Crystal record: PdCuSi2Ge2 (R3m)

This crystal was modelled from CoCuSi4 (R-3m; itself made from NiSi2 by substitution) by replacing Co by Pd, then replacing 50% of the Si by Ge in an ordered pattern.

PBE: plane-wave DFT, gave the structure
PET-OMat-S: machine-learned potential, relaxed for itself
r2SCAN+rVV10: meta-GGA DFT, relaxed for itself

Computing times, on virtual CPUs of a shared Intel Xeon (Granite Rapids) server
Method | k-points | One run
PBE | 10×10×10 | 1.8 min on 1 CPU
r2SCAN+rVV10 | 10×10×10 | 2 min on 1 CPU
PET-OMat-S | n/a | under 1 s on 1 CPU
One run is the wall time to compute the 6-atom cell from scratch, at fixed geometry with those k-points, plus any analysis of its bands, orbitals and charges, which differs between methods.

The density of states is a broadened average over interpolated bands, and can be 20% or more from the value at the Fermi level itself.

data_PdCuSi2Ge2
_symmetry_space_group_name_H-M 'R3m'
_symmetry_Int_Tables_number 160
_cell_length_a 4.223
_cell_length_b 4.223
_cell_length_c 19.74
_cell_angle_alpha 90
_cell_angle_beta 90
_cell_angle_gamma 120
loop_
_atom_site_label
_atom_site_fract_x
_atom_site_fract_y
_atom_site_fract_z
Ge1 0 0 0.6246
Si1 0 0 0.8712
Ge2 0 0 0.1311
Si2 0 0 0.374
Pd1 0 0 0.0003
Cu1 0 0 0.4988

At 0 K, PET-OMat-S finds almost no stiffness against one strain.

Formation energy (eV/atom): PBE gives −0.004, PET-OMat-S gives −0.006, r2SCAN+rVV10 gives 0.053
Volume per atom (Å³): PBE gives 16.94, PET-OMat-S gives 16.78, r2SCAN+rVV10 gives 16.29
Density of states within 0.4 eV of E_F (states/eV per atom): PBE gives 0.35, r2SCAN+rVV10 gives 0.30

It has no band gap in PBE.